SrCaMn2O5 (Pmmm)

SrCaMn2O5 was derived from SrCaCo2O5 (Pmmm; itself made from Sr2Co2O5 by substitution) by replacing Co by Mn.

How was it computed?
The geometry is from PBEsol (Quantum ESPRESSO, 40 Ry cutoff) under symmetry constraints. Values from the machine-learned potential PET-OMat-S follow a separate relaxation.

Computing times, on virtual CPUs of a shared server
Method | k-points | One run
PBEsol (Quantum ESPRESSO) | 8×6×6 | 1.9 min on 8 CPUs
r2SCAN+rVV10 (VASP) | 8×6×6 | not given
HSEsol (VASP) | 5×3×3 | not given
PET-OMat-S | n/a | under 1 s on 1 CPU
One run is the wall time to compute the 9-atom cell from scratch, at fixed geometry with those k-points, plus any analysis of its bands, orbitals and charges, which differs between methods.

A machine-learned potential finds that this structure, once disturbed, distorts and gains at least 28 meV per atom. The density of states is a broadened average over interpolated bands, and can be 20% or more from the value at the Fermi level itself. The formation energy's elemental references include antiferromagnetic fcc Mn. Bulk SrCaMn2O5 was computed with parallel spins. At its relaxed geometry under PBEsol, one antiparallel start ends within 15 meV per magnetic atom, so the true order is left open.

Where are the atoms?
data_SrCaMn2O5
_symmetry_space_group_name_H-M 'Pmmm'
_symmetry_Int_Tables_number 47
_cell_length_a 3.652
_cell_length_b 5.381
_cell_length_c 5.392
_cell_angle_alpha 90
_cell_angle_beta 90
_cell_angle_gamma 90
loop_
_atom_site_label
_atom_site_fract_x
_atom_site_fract_y
_atom_site_fract_z
O1 0.5 0.2586 0.2504
O2 0 0 0
Ca1 0 0.5 0
Mn1 0.5 0 0
Mn2 0.5 0.5 0.5
Sr1 0 0 0.5

What is known of its stability?
At 0 K, PET-OMat-S finds it unstable, with imaginary vibration at the zone centre (down to 133i cm⁻¹).

What does the calculation predict?
Method | Formation energy (eV/atom) | Spin moment per atom (μB) | Volume per atom (Å³) | Density of states at E_F (states/eV per atom)
PBEsol | −2.309 | 0.76 | 11.77 | 0.12
PET-OMat-S | n/a | n/a | 12.88 | n/a

It has no band gap in PBEsol, and the states at the Fermi level are mainly Mn d.